Relaxed structures: Sr8RhAu2

In Sr8RhAu2, one Au atom in 6 was replaced by Cu, Ag or Pt. All runs used one cell of 33 atoms, in which the atoms and the lattice relaxed.

Sr8RhAu2 (C2/m), relaxed in PBEsol:
{"group": "C2/m", "cell": {"a": 13.216, "b": 9.556, "c": 7.199, "beta": 108.11}, "sites": [["Au", "4i", 0.1805, 0.5, 0.4368], ["Rh", "2a", 0, 0, 0], ["Sr", "4i", 0.0796, 0.5, 0.7755], ["Sr", "4i", 0.1319, 0, 0.7494], ["Sr", "8j", 0.1442, 0.2015, 0.2487]]}

Sr8RhAu2 (C2/m), relaxed in HSE06:
{"group": "C2/m", "cell": {"a": 13.521, "b": 9.759, "c": 7.356, "beta": 107.9}, "sites": [["Au", "4i", 0.1811, 0.5, 0.435], ["Rh", "2a", 0, 0, 0], ["Sr", "4i", 0.0804, 0.5, 0.7744], ["Sr", "4i", 0.1319, 0, 0.7533], ["Sr", "8j", 0.1421, 0.2011, 0.248]]}

Cu substituting for Au in Sr8RhAu2 (C2/m), 1 in 6, relaxed in r2SCAN:
33
Lattice="0 9.6474 0 -8.9669 -4.8237 6.9909 11.153 0 7.0146" pbc="T T T"
Rh 0 0 0.001
Sr -1.578 4.824 1.604
Sr 1.348 1.955 1.742
Sr 1.348 7.692 1.742
Au 1.455 4.824 3.081
Au -3.72 4.824 3.919
Cu 2.99 0 3.966
Sr -3.618 -1.951 5.255
Sr 0.08 0 5.271
Sr -3.618 1.951 5.255
Sr 3.097 2.866 5.252
Sr -6.625 4.824 5.272
Sr 6.787 4.824 5.276
Sr 3.097 6.782 5.252
Sr 6.041 0 5.43
Sr -0.685 4.824 5.4
Rh -2.258 0 6.995
Rh 4.444 4.824 6.996
Sr 2.87 0 8.588
Sr -3.849 4.824 8.638
Sr -0.905 -1.951 8.743
Sr -4.602 0 8.722
Sr 8.818 0 8.745
Sr -0.905 1.951 8.743
Sr 2.108 4.824 8.725
Sr 5.8 2.878 8.751
Sr 5.8 6.77 8.751
Au 5.904 0 10.073
Au -0.804 4.824 10.079
Au 0.732 0 10.918
Sr 0.832 -2.874 12.257
Sr 0.832 2.874 12.257
Sr 3.761 0 12.39

Cu substituting for Au in Sr8RhAu2 (C2/m), 1 in 6, relaxed in PBEsol:
33
Lattice="0 9.5429 0 -8.8387 -4.7715 6.8338 10.9791 0 6.8384" pbc="T T T"
Rh 0.002 0 0.003
Sr -1.552 4.771 1.533
Sr 1.346 1.928 1.699
Sr 1.346 7.615 1.699
Au 1.411 4.771 2.991
Au -3.645 4.771 3.842
Cu 2.957 0 3.874
Sr -3.583 -1.926 5.138
Sr 0.078 0 5.118
Sr -3.583 1.926 5.138
Sr 3.029 2.836 5.128
Sr -6.534 4.771 5.125
Sr 6.675 4.771 5.117
Sr 3.029 6.707 5.128
Sr 5.937 0 5.324
Sr -0.68 4.771 5.304
Rh -2.226 0 6.828
Rh 4.367 4.771 6.823
Sr 2.819 0 8.36
Sr -3.8 4.771 8.404
Sr -0.883 -1.925 8.532
Sr -4.535 0 8.547
Sr -0.883 1.925 8.532
Sr 5.721 2.85 8.533
Sr 2.07 4.771 8.544
Sr 5.721 6.693 8.533
Sr 8.68 0 8.559
Au 5.783 0 9.818
Au -0.827 4.771 9.827
Au 0.732 0 10.68
Sr 0.79 -2.848 11.973
Sr 0.79 2.848 11.973
Sr 3.693 0 12.132

Cu substituting for Au in Sr8RhAu2 (C2/m), 1 in 6, relaxed in HSE06:
33
Lattice="0 9.7707 0 -9.0317 -4.8853 6.9712 11.2508 0 7.0167" pbc="T T T"
Rh 0 0 0
Sr -1.605 4.885 1.577
Sr 1.345 1.977 1.725
Sr 1.345 7.793 1.725
Au 1.46 4.885 3.05
Au -3.734 4.885 3.949
Cu 3.031 0 3.987
Sr -3.63 -1.965 5.251
Sr 0.065 0 5.265
Sr -3.63 1.965 5.251
Sr 3.138 2.921 5.264
Sr -6.684 4.885 5.256
Sr 6.836 4.885 5.278
Sr 3.138 6.85 5.264
Sr -0.67 4.885 5.418
Sr 6.118 0 5.455
Rh -2.272 0 6.985
Rh 4.488 4.885 6.995
Sr 2.889 0 8.555
Sr -3.868 4.885 8.57
Sr -0.913 -1.964 8.722
Sr -4.619 0 8.708
Sr 8.91 0 8.743
Sr -0.913 1.964 8.722
Sr 5.844 2.923 8.739
Sr 2.145 4.885 8.72
Sr 5.844 6.848 8.739
Au 5.951 0 10.031
Au -0.813 4.885 10.027
Au 0.761 0 10.938
Sr 0.864 -2.92 12.249
Sr 0.864 2.92 12.249
Sr 3.818 0 12.402

Ag substituting for Au in Sr8RhAu2 (C2/m), 1 in 6, relaxed in r2SCAN:
33
Lattice="0 9.6849 0 -8.9936 -4.8424 6.9996 11.178 0 7.0128" pbc="T T T"
Sr -1.598 4.842 1.619
Sr 1.334 1.98 1.719
Sr 1.334 7.705 1.719
Au 1.453 4.842 3.092
Ag 3.017 0 3.968
Au -3.734 4.842 3.953
Sr -3.638 -1.951 5.259
Sr 0.03 0 5.281
Sr -3.638 1.951 5.259
Sr 3.095 2.913 5.283
Sr -6.648 4.842 5.279
Sr 6.806 4.842 5.285
Sr 3.095 6.772 5.283
Sr 6.096 0 5.423
Sr -0.693 4.842 5.409
Rh -2.287 0 7.015
Rh 4.461 4.842 7.021
Sr 2.874 0 8.575
Sr -3.811 4.842 8.568
Sr -4.628 0 8.737
Sr 8.835 0 8.738
Sr 2.113 4.842 8.744
Sr -0.907 -1.951 8.752
Sr -0.907 1.951 8.752
Sr 5.811 2.888 8.764
Sr 5.811 6.796 8.764
Au 5.915 0 10.067
Au -0.802 4.842 10.065
Au 0.732 0 10.918
Sr 0.835 -2.883 12.259
Sr 0.835 2.883 12.259
Sr 3.763 0 12.378
Rh 2.179 4.842 14.004

Ag substituting for Au in Sr8RhAu2 (C2/m), 1 in 6, relaxed in PBEsol:
33
Lattice="0 9.5868 0 -8.8662 -4.7934 6.8382 11.0064 0 6.8343" pbc="T T T"
Sr -1.572 4.793 1.548
Sr 1.331 1.953 1.675
Sr 1.331 7.633 1.675
Au 1.407 4.793 2.999
Ag 2.989 0 3.879
Au -3.658 4.793 3.879
Sr -3.602 -1.927 5.138
Sr 0.027 0 5.125
Sr -3.602 1.927 5.138
Sr -6.557 4.793 5.13
Sr 6.696 4.793 5.124
Sr 3.027 2.886 5.156
Sr 3.027 6.701 5.156
Sr 5.996 0 5.319
Sr -0.687 4.793 5.312
Rh -2.256 0 6.847
Rh 4.388 4.793 6.846
Sr 2.825 0 8.339
Sr -3.764 4.793 8.329
Sr -0.886 -1.928 8.537
Sr 8.7 0 8.547
Sr -0.886 1.928 8.537
Sr 5.734 2.864 8.543
Sr 5.734 6.723 8.543
Sr -4.562 0 8.557
Sr 2.077 4.793 8.559
Au 5.797 0 9.803
Au -0.823 4.793 9.805
Au 0.732 0 10.674
Sr 0.796 -2.858 11.967
Sr 0.796 2.858 11.967
Sr 3.697 0 12.113
Rh 2.136 4.793 13.666

Ag substituting for Au in Sr8RhAu2 (C2/m), 1 in 6, relaxed in HSE06:
33
Lattice="0 9.8041 0 -9.0572 -4.902 6.9771 11.2758 0 7.0144" pbc="T T T"
Sr -1.622 4.902 1.592
Sr 1.334 1.997 1.706
Sr 1.334 7.807 1.706
Au 1.457 4.902 3.059
Ag 3.058 0 3.992
Au -3.746 4.902 3.984
Sr -3.649 -1.965 5.254
Sr 0.021 0 5.271
Sr -3.649 1.965 5.254
Sr 3.137 2.962 5.29
Sr -6.708 4.902 5.261
Sr 6.855 4.902 5.285
Sr 3.137 6.842 5.29
Sr 6.167 0 5.445
Sr -0.677 4.902 5.429
Rh -2.297 0 7.001
Rh 4.505 4.902 7.017
Sr 2.894 0 8.537
Sr -3.838 4.902 8.505
Sr -0.916 -1.965 8.728
Sr -4.643 0 8.718
Sr 8.929 0 8.735
Sr -0.916 1.965 8.728
Sr 5.857 2.933 8.749
Sr 2.152 4.902 8.736
Sr 5.857 6.871 8.749
Au 5.963 0 10.022
Au -0.809 4.902 10.009
Au 0.761 0 10.933
Sr 0.867 -2.927 12.249
Sr 0.867 2.927 12.249
Sr 3.821 0 12.388
Rh 2.213 4.902 13.983

Pt substituting for Au in Sr8RhAu2 (C2/m), 1 in 6, relaxed in r2SCAN:
33
Lattice="0 9.63 0 -8.9155 -4.815 6.9978 11.076 0 7.0039" pbc="T T T"
Rh -0.001 0 0.011
Sr -1.534 4.815 1.593
Sr 1.385 1.902 1.803
Sr 1.385 7.728 1.803
Au 1.447 4.815 3.054
Pt 2.944 0 3.915
Au -3.689 4.815 3.896
Sr 3.069 2.826 5.21
Sr 3.069 6.804 5.21
Sr -3.585 -1.951 5.253
Sr 0.147 0 5.259
Sr -3.585 1.951 5.253
Sr -6.589 4.815 5.273
Sr 6.735 4.815 5.266
Sr 5.88 0 5.377
Sr -0.678 4.815 5.39
Rh -2.228 0 6.986
Rh 4.405 4.815 6.974
Sr 2.847 0 8.621
Sr -0.906 -1.953 8.739
Sr -4.564 0 8.712
Sr 8.744 0 8.735
Sr -0.906 1.953 8.739
Sr 5.761 2.872 8.731
Sr -3.888 4.815 8.69
Sr 2.087 4.815 8.712
Sr 5.761 6.758 8.731
Au 5.845 0 10.092
Au -0.819 4.815 10.096
Au 0.72 0 10.939
Sr 0.796 -2.877 12.267
Sr 0.796 2.877 12.267
Sr 3.722 0 12.431

Pt substituting for Au in Sr8RhAu2 (C2/m), 1 in 6, relaxed in PBEsol:
33
Lattice="0 9.5249 0 -8.7973 -4.7625 6.8422 10.9164 0 6.832" pbc="T T T"
Rh -0.001 0 0.008
Sr -1.515 4.762 1.524
Sr 1.381 1.879 1.752
Sr 1.381 7.646 1.752
Au 1.403 4.762 2.967
Pt 2.921 0 3.843
Au -3.621 4.762 3.818
Sr -3.56 -1.927 5.141
Sr 0.133 0 5.113
Sr -3.56 1.927 5.141
Sr 3.009 2.799 5.093
Sr -6.507 4.762 5.126
Sr 6.634 4.762 5.111
Sr 3.009 6.726 5.093
Sr 5.793 0 5.277
Sr -0.674 4.762 5.295
Rh -2.205 0 6.826
Rh 4.339 4.762 6.81
Sr 2.801 0 8.377
Sr -0.884 -1.928 8.533
Sr -4.503 0 8.543
Sr -0.884 1.928 8.533
Sr 5.692 2.844 8.518
Sr -3.84 4.762 8.464
Sr 2.055 4.762 8.536
Sr 5.692 6.681 8.518
Sr 8.622 0 8.555
Au 5.734 0 9.839
Au -0.835 4.762 9.848
Au 0.723 0 10.693
Sr 0.757 -2.849 11.986
Sr 0.757 2.849 11.986
Sr 3.658 0 12.168

Pt substituting for Au in Sr8RhAu2 (C2/m), 1 in 6, relaxed in HSE06:
33
Lattice="0 9.7314 0 -8.9764 -4.8657 6.9839 11.1624 0 7.0037" pbc="T T T"
Rh 0 0 0.01
Sr -1.558 4.866 1.561
Sr 1.389 1.911 1.796
Sr 1.389 7.82 1.796
Au 1.448 4.866 3.018
Pt 2.975 0 3.937
Au -3.704 4.866 3.911
Sr 3.104 2.857 5.212
Sr 3.104 6.874 5.212
Sr -3.596 -1.964 5.255
Sr 0.149 0 5.254
Sr -3.596 1.964 5.255
Sr -6.645 4.866 5.26
Sr 6.774 4.866 5.262
Sr 5.93 0 5.401
Sr -0.665 4.866 5.404
Rh -2.238 0 6.977
Rh 4.441 4.866 6.967
Sr 2.859 0 8.59
Sr -0.916 -1.966 8.719
Sr -4.577 0 8.701
Sr 8.828 0 8.734
Sr -0.916 1.966 8.719
Sr 5.798 2.911 8.715
Sr -3.932 4.866 8.668
Sr 2.119 4.866 8.702
Sr 5.798 6.821 8.715
Au 5.884 0 10.056
Au -0.829 4.866 10.061
Au 0.744 0 10.959
Sr 0.821 -2.916 12.264
Sr 0.821 2.916 12.264
Sr 3.773 0 12.448
